Tetragonal HfTiNbGe from first principles

This crystal was derived from HfTiNbSn (P4mm) by replacing Sn by Ge.

Method
The geometry is from r2SCAN (our DFT code, 500 eV cutoff) under symmetry constraints. Single-point runs followed with RPA@r2SCAN (VASP). Values from the hybrid HSE06 (our DFT code) and PBEsol (our DFT code) follow a separate relaxation.

Computing times, on virtual CPUs of a shared AMD EPYC server
Method | k-points | One run
r2SCAN (our DFT code) | 11×11×6 | 43 s on 1 CPU
PBEsol (our DFT code) | 11×11×6 | 33 s on 1 CPU
r2SCAN+SOC (our DFT code) | 11×11×6 | 88 s on 1 CPU
HSE06 (our DFT code) | 9×9×5 | 36 s on 4 CPUs
RPA@r2SCAN (VASP) | n/a | not given
One run is the wall time to compute the 4-atom cell from scratch, at fixed geometry with those k-points, plus any analysis of its bands, orbitals and charges, which differs between methods. The RPA's time for a cell covers about twenty starts of its program, on the primitive cell and several k-meshes, which count as one run.

The RPA's numerical error is about 5 meV per atom in a crystal with a clear gap and 15 in one without, or at times three times that, so it doesn't resolve smaller differences. HSE06 tends to make a metal's bands too wide and its moments too large, so a GGA is often nearer to measurement. The density of states is a broadened average over interpolated bands, and can be 20% or more from the value at the Fermi level itself.

Structure
The crystal is tetragonal (P4mm). Its primitive cell in extended XYZ format, in Å:
4
Lattice="-3.4266 0 0 0 -3.4266 0 0 0 6.0244" pbc="T T T"
Ti 0 0 2.975
Nb -1.713 -1.713 1.476
Ge -1.713 -1.713 4.337
Hf 0 0 5.892

Properties
Formation energy (eV/atom): r2SCAN gives −0.375, HSE06 gives −0.374, PBEsol gives −0.397, RPA@r2SCAN gives −0.350
Volume per atom (Å³): r2SCAN gives 17.68, HSE06 gives 17.72, PBEsol gives 17.20
Bulk modulus (GPa): r2SCAN gives 137, HSE06 gives 140, PBEsol gives 142
Density of states at E_F (states/eV per atom): r2SCAN gives 0.71, HSE06 gives 0.56, PBEsol gives 0.73
Shear modulus (GPa): r2SCAN gives 48, HSE06 gives 50, PBEsol gives 53
Debye temperature from elasticity (K): r2SCAN gives 294, HSE06 gives 298, PBEsol gives 306
Highest phonon at Γ (cm⁻¹): HSE06 gives 262, PBEsol gives 252

It has no band gap in r2SCAN, and the states at the Fermi level are mainly Ti d, Nb d and Hf d. It has none in HSE06 either.

Stability
At 0 K, PBEsol finds no imaginary vibration at the zone centre.